Trigonal WSn2S2Se4 from first principles

This crystal was derived from TiSn2S2Se4 (P3m1; itself made from SnSe2 by substitution) by replacing Ti by W.

VASP relaxed the cell in rev-vdW-DF2, with PBE PAW potentials (S, Se, Sn_d, W_sv), a 500 eV cutoff, Gaussian smearing of 0.1 eV.

Computing times, on virtual CPUs of a shared server
Method | k-points | One run
rev-vdW-DF2 (VASP) | 10×10×2 | not given
r2SCAN (GPAW) | 10×10×2 | 10 min on 8 CPUs
HSE06 (VASP) | 6×6×1 | not given
One run is the wall time to compute the 9-atom cell from scratch, at fixed geometry with those k-points, plus any analysis of its bands, orbitals and charges, which differs between methods.

A machine-learned potential finds that this structure, once disturbed, distorts and gains at least 58 meV per atom. The density of states is a broadened average over interpolated bands, and can be 20% or more from the value at the Fermi level itself. The formation energy's elemental references include the S8 molecule.

The crystal is trigonal (P3m1). Its primitive cell in extended XYZ format, in Å:
9
Lattice="1.8251 3.1612 0 1.8251 -3.1612 0 0 0 -18.1084" pbc="T T T"
S 1.825 1.054 -4.64
S 1.825 -1.054 -7.643
W 0 0 -11.987
Se 1.825 -1.054 -1.648
Se 1.825 1.054 -10.46
Se 1.825 1.054 -16.418
Se 1.825 -1.054 -13.515
Sn 0 0 -18.092
Sn 0 0 -6.139

Formation energy (eV/atom): rev-vdW-DF2 gives −0.313
Volume per atom (Å³): rev-vdW-DF2 gives 23.22
Density of states at E_F (states/eV per atom): rev-vdW-DF2 gives 0.22

It has no band gap in rev-vdW-DF2, and the states at the Fermi level are mainly W d and Se p.